Relaxed structures: Mg5MnPt6

In Mg5MnPt6, every Mg atom was replaced by Li, Zn, Cd or In. Each began in the structure of Mg5MnPt6, and the atoms and the lattice relaxed within its symmetry.

Mg5MnPt6 (Immm), spin-polarized, not the ground state, relaxed in PBEsol:
{"group": "Immm", "cell": {"a": 4.151, "b": 7.039, "c": 12.442}, "sites": [["Mg", "2a", 0, 0, 0], ["Mg", "4i", 0, 0, 0.3327], ["Mg", "4j", 0, 0.5, 0.3349], ["Mn", "2d", 0, 0.5, 0], ["Pt", "4h", 0, 0.2422, 0.5], ["Pt", "8l", 0, 0.254, 0.1652]]}

Mg5MnPt6 (Immm), spin-polarized, not the ground state, relaxed in HSE06:
{"group": "Immm", "cell": {"a": 4.193, "b": 7.026, "c": 12.583}, "sites": [["Mg", "2a", 0, 0, 0], ["Mg", "4i", 0, 0, 0.334], ["Mg", "4j", 0, 0.5, 0.3332], ["Mn", "2d", 0, 0.5, 0], ["Pt", "4h", 0, 0.2495, 0.5], ["Pt", "8l", 0, 0.2503, 0.1664]]}

Mg5MnPt6 (Immm), spin-polarized, not the ground state, relaxed in HSE12:
{"group": "Immm", "cell": {"a": 4.193, "b": 7.012, "c": 12.586}, "sites": [["Mg", "2a", 0, 0, 0], ["Mg", "4i", 0, 0, 0.3341], ["Mg", "4j", 0, 0.5, 0.333], ["Mn", "2d", 0, 0.5, 0], ["Pt", "4h", 0, 0.2504, 0.5], ["Pt", "8l", 0, 0.2499, 0.1666]]}

Li5MnPt6 (Immm), spin-polarized, not the ground state, relaxed in PBEsol:
{"group": "Immm", "cell": {"a": 3.89, "b": 7.298, "c": 11.351}, "sites": [["Li", "2a", 0, 0, 0], ["Li", "4i", 0, 0, 0.3262], ["Li", "4j", 0, 0.5, 0.34], ["Mn", "2d", 0, 0.5, 0], ["Pt", "4h", 0, 0.2334, 0.5], ["Pt", "8l", 0, 0.2588, 0.1686]]}

Li5MnPt6 (Immm), spin-polarized, not the ground state, relaxed in HSE06:
{"group": "Immm", "cell": {"a": 3.849, "b": 7.425, "c": 11.641}, "sites": [["Li", "2a", 0, 0, 0], ["Li", "4i", 0, 0, 0.3288], ["Li", "4j", 0, 0.5, 0.3335], ["Mn", "2d", 0, 0.5, 0], ["Pt", "4h", 0, 0.2489, 0.5], ["Pt", "8l", 0, 0.2513, 0.1678]]}

Li5MnPt6 (Immm), spin-polarized, not the ground state, relaxed in HSE12:
{"group": "Immm", "cell": {"a": 3.848, "b": 7.415, "c": 11.658}, "sites": [["Li", "2a", 0, 0, 0], ["Li", "4i", 0, 0, 0.3289], ["Li", "4j", 0, 0.5, 0.333], ["Mn", "2d", 0, 0.5, 0], ["Pt", "4h", 0, 0.2502, 0.5], ["Pt", "8l", 0, 0.2507, 0.1678]]}

Zn5MnPt6 (Immm), spin-polarized, not the ground state, relaxed in PBEsol (doubtful: two programs disagree under PBEsol):
{"group": "Immm", "cell": {"a": 4.01, "b": 6.98, "c": 12.003}, "sites": [["Mn", "2d", 0, 0.5, 0], ["Pt", "4h", 0, 0.2517, 0.5], ["Pt", "8l", 0, 0.2497, 0.167], ["Zn", "2a", 0, 0, 0], ["Zn", "4i", 0, 0, 0.3357], ["Zn", "4j", 0, 0.5, 0.3327]]}

Zn5MnPt6 (Immm), spin-polarized, not the ground state, relaxed in HSE06:
{"group": "Immm", "cell": {"a": 4.064, "b": 6.984, "c": 12.208}, "sites": [["Mn", "2d", 0, 0.5, 0], ["Pt", "4h", 0, 0.2564, 0.5], ["Pt", "8l", 0, 0.2469, 0.1676], ["Zn", "2a", 0, 0, 0], ["Zn", "4i", 0, 0, 0.3361], ["Zn", "4j", 0, 0.5, 0.3312]]}

Zn5MnPt6 (Immm), spin-polarized, not the ground state, relaxed in HSE12:
{"group": "Immm", "cell": {"a": 4.07, "b": 6.952, "c": 12.229}, "sites": [["Mn", "2d", 0, 0.5, 0], ["Pt", "4h", 0, 0.2571, 0.5], ["Pt", "8l", 0, 0.2465, 0.1677], ["Zn", "2a", 0, 0, 0], ["Zn", "4i", 0, 0, 0.3361], ["Zn", "4j", 0, 0.5, 0.3311]]}

Cd5MnPt6 (Immm), spin-polarized, relaxed in PBEsol:
{"group": "Immm", "cell": {"a": 4.15, "b": 7.581, "c": 12.401}, "sites": [["Cd", "2a", 0, 0, 0], ["Cd", "4i", 0, 0, 0.3309], ["Cd", "4j", 0, 0.5, 0.3357], ["Mn", "2d", 0, 0.5, 0], ["Pt", "4h", 0, 0.2366, 0.5], ["Pt", "8l", 0, 0.2568, 0.1629]]}

Cd5MnPt6 (Immm), spin-polarized, relaxed in HSE06:
{"group": "Immm", "cell": {"a": 4.214, "b": 7.595, "c": 12.586}, "sites": [["Cd", "2a", 0, 0, 0], ["Cd", "4i", 0, 0, 0.3321], ["Cd", "4j", 0, 0.5, 0.3344], ["Mn", "2d", 0, 0.5, 0], ["Pt", "4h", 0, 0.2414, 0.5], ["Pt", "8l", 0, 0.2546, 0.1638]]}

Cd5MnPt6 (Immm), spin-polarized, relaxed in HSE12:
{"group": "Immm", "cell": {"a": 4.221, "b": 7.564, "c": 12.6}, "sites": [["Cd", "2a", 0, 0, 0], ["Cd", "4i", 0, 0, 0.3322], ["Cd", "4j", 0, 0.5, 0.3343], ["Mn", "2d", 0, 0.5, 0], ["Pt", "4h", 0, 0.2421, 0.5], ["Pt", "8l", 0, 0.2543, 0.1639]]}

In5MnPt6 (Immm), spin-polarized, relaxed in PBEsol:
{"group": "Immm", "cell": {"a": 4.425, "b": 6.809, "c": 13.496}, "sites": [["In", "2a", 0, 0, 0], ["In", "4i", 0, 0, 0.3303], ["In", "4j", 0, 0.5, 0.3337], ["Mn", "2d", 0, 0.5, 0], ["Pt", "4h", 0, 0.2326, 0.5], ["Pt", "8l", 0, 0.2591, 0.1566]]}

In5MnPt6 (Immm), spin-polarized, relaxed in HSE06:
{"group": "Immm", "cell": {"a": 4.572, "b": 6.621, "c": 13.736}, "sites": [["In", "2a", 0, 0, 0], ["In", "4i", 0, 0, 0.3373], ["In", "4j", 0, 0.5, 0.3315], ["Mn", "2d", 0, 0.5, 0], ["Pt", "4h", 0, 0.2512, 0.5], ["Pt", "8l", 0, 0.2521, 0.1641]]}

In5MnPt6 (Immm), spin-polarized, relaxed in HSE12:
{"group": "Immm", "cell": {"a": 4.577, "b": 6.597, "c": 13.734}, "sites": [["In", "2a", 0, 0, 0], ["In", "4i", 0, 0, 0.3378], ["In", "4j", 0, 0.5, 0.3316], ["Mn", "2d", 0, 0.5, 0], ["Pt", "4h", 0, 0.2525, 0.5], ["Pt", "8l", 0, 0.2512, 0.165]]}

Li5MnPt6 (Immm), held on the lattice of Mg5MnPt6, spin-polarized, relaxed in r2SCAN:
{"group": "Immm", "cell": {"a": 4.188, "b": 7.009, "c": 12.566}, "sites": [["Li", "2a", 0, 0, 0], ["Li", "4i", 0, 0, 0.3294], ["Li", "4j", 0, 0.5, 0.3364], ["Mn", "2d", 0, 0.5, 0], ["Pt", "4h", 0, 0.2374, 0.5], ["Pt", "8l", 0, 0.2568, 0.1663]]}

Li5MnPt6 (Immm), held on the lattice of Mg5MnPt6, spin-polarized, relaxed in PBEsol:
{"group": "Immm", "cell": {"a": 4.151, "b": 7.039, "c": 12.442}, "sites": [["Li", "2a", 0, 0, 0], ["Li", "4i", 0, 0, 0.326], ["Li", "4j", 0, 0.5, 0.3395], ["Mn", "2d", 0, 0.5, 0], ["Pt", "4h", 0, 0.2252, 0.5], ["Pt", "8l", 0, 0.2633, 0.1656]]}

Li5MnPt6 (Immm), held on the lattice of Mg5MnPt6, spin-polarized, relaxed in HSE06:
{"group": "Immm", "cell": {"a": 4.194, "b": 7.024, "c": 12.585}, "sites": [["Li", "2a", 0, 0, 0], ["Li", "4i", 0, 0, 0.3316], ["Li", "4j", 0, 0.5, 0.3338], ["Mn", "2d", 0, 0.5, 0], ["Pt", "4h", 0, 0.2462, 0.5], ["Pt", "8l", 0, 0.2522, 0.1667]]}

Li5MnPt6 (Immm), held on the lattice of Mg5MnPt6, spin-polarized, relaxed in HSE12:
{"group": "Immm", "cell": {"a": 4.194, "b": 7.009, "c": 12.589}, "sites": [["Li", "2a", 0, 0, 0], ["Li", "4i", 0, 0, 0.332], ["Li", "4j", 0, 0.5, 0.3331], ["Mn", "2d", 0, 0.5, 0], ["Pt", "4h", 0, 0.2483, 0.5], ["Pt", "8l", 0, 0.2511, 0.1668]]}
